Relaxed structures: ScHf3

Films of ScHf3 with (0001) faces were cut to different thicknesses. Each has the bulk's composition, and bare surfaces. The in-plane lattice was held at the bulk's, and all atoms relaxed.

ScHf3 (P63/mmc), relaxed in PBE (GPAW):
{"group": "P6_3/mmc", "cell": {"a": 6.447, "c": 5.052}, "sites": [["Hf", "6h", 0.1666, 0.3332, 0.25], ["Sc", "2d", "1/3", "2/3", 0.75]]}

The (0001) surface of ScHf3 (P63/mmc), 5.0 Å film, relaxed in PBE (GPAW):
8
Lattice="6.4469 0 0 -3.2235 5.5832 0 0 0 15.5232" pbc="T T F"
Sc 3.223 1.861 6.392
Hf 0 1.932 6.687
Hf -1.55 4.617 6.687
Hf 1.55 4.617 6.687
Hf 1.673 0.966 8.836
Hf 4.774 0.966 8.836
Hf 3.223 3.651 8.836
Sc 0 3.722 9.131

The (0001) surface of ScHf3 (P63/mmc), 7.6 Å film, relaxed in PBE (GPAW):
12
Lattice="6.4469 0 0 -3.2235 5.5832 0 0 0 18.0465" pbc="T T F"
Sc 3.223 1.861 6.493
Hf 0 1.879 6.603
Hf -1.596 4.644 6.603
Hf 1.596 4.644 6.603
Hf 1.613 0.931 9.023
Hf 4.834 0.931 9.023
Sc 0 3.722 9.023
Hf 3.223 3.721 9.023
Hf 0 1.879 11.444
Hf -1.596 4.644 11.444
Hf 1.596 4.644 11.444
Sc 3.223 1.861 11.554

The (0001) surface of ScHf3 (P63/mmc), 10.1 Å film, relaxed in PBE (GPAW):
16
Lattice="6.4469 0 0 -3.2235 5.5832 0 0 0 20.5697" pbc="T T F"
Sc 3.223 1.861 6.427
Hf 0 1.895 6.614
Hf -1.582 4.636 6.614
Hf 1.582 4.636 6.614
Hf 1.619 0.935 8.915
Hf 4.828 0.935 8.915
Hf 3.223 3.714 8.915
Sc 0 3.722 9.043
Sc 3.223 1.861 11.526
Hf 0 1.869 11.654
Hf -1.604 4.648 11.654
Hf 1.604 4.648 11.654
Hf 1.641 0.948 13.956
Hf 4.806 0.948 13.956
Hf 3.223 3.688 13.956
Sc 0 3.722 14.142
